Relaxed structures: Ga3AlN2As2

In Ga3AlN2As2, one Al atom in 4 was replaced by Mg or Sn. All runs used one cell of 32 atoms, in which the atoms and the lattice relaxed.

Ga3AlN2As2 (P3m1), relaxed in PBE (VASP):
{"group": "P3m1", "cell": {"a": 3.626, "c": 12.126}, "sites": [["Al", "1a", 0, 0, 0.2226], ["As", "1c", "2/3", "1/3", 0.3142], ["As", "1c", "2/3", "1/3", 0.8173], ["Ga", "1a", 0, 0, 0.725], ["Ga", "1c", "2/3", "1/3", 0.0229], ["Ga", "1c", "2/3", "1/3", 0.5186], ["N", "1a", 0, 0, 0.0665], ["N", "1a", 0, 0, 0.563]]}

Mg substituting for Al in Ga3AlN2As2 (P3m1), 1 in 4, relaxed in PBE (VASP):
{"group": "P3m1", "cell": {"a": 7.192, "c": 12.309}, "sites": [["Al", "3d", 0.5016, 0.0031, 0.7774], ["As", "1b", "1/3", "2/3", 0.1793], ["As", "1b", "1/3", "2/3", 0.6861], ["As", "3d", 0.3358, 0.1679, 0.6789], ["As", "3d", 0.3361, 0.168, 0.1838], ["Ga", "1a", 0, 0, 0.2745], ["Ga", "1b", "1/3", "2/3", 0.4823], ["Ga", "1b", "1/3", "2/3", 0.9743], ["Ga", "3d", 0.0031, 0.5015, 0.2761], ["Ga", "3d", 0.33, 0.165, 0.9809], ["Ga", "3d", 0.3344, 0.1672, 0.4788], ["Mg", "1a", 0, 0, 0.788], ["N", "1a", 0, 0, 0.4345], ["N", "1a", 0, 0, 0.9505], ["N", "3d", 0.0024, 0.5012, 0.4355], ["N", "3d", 0.5004, 0.0008, 0.9321]]}

Sn substituting for Al in Ga3AlN2As2 (P3m1), 1 in 4, relaxed in PBE (VASP):
{"group": "P3m1", "cell": {"a": 7.336, "c": 12.17}, "sites": [["Al", "3d", 0.0064, 0.5032, 0.7813], ["As", "1b", "1/3", "2/3", 0.1841], ["As", "1b", "1/3", "2/3", 0.6878], ["As", "3d", 0.3338, 0.1669, 0.1857], ["As", "3d", 0.3617, 0.1808, 0.6817], ["Ga", "1a", 0, 0, 0.2738], ["Ga", "1b", "1/3", "2/3", 0.4799], ["Ga", "1b", "1/3", "2/3", 0.9802], ["Ga", "3d", 0.0013, 0.5007, 0.2737], ["Ga", "3d", 0.334, 0.167, 0.4754], ["Ga", "3d", 0.3361, 0.1681, 0.9812], ["N", "1a", 0, 0, 0.4368], ["N", "1a", 0, 0, 0.9405], ["N", "3d", 0.0011, 0.5005, 0.4358], ["N", "3d", 0.5001, 0.0001, 0.9361], ["Sn", "1a", 0, 0, 0.7645]]}
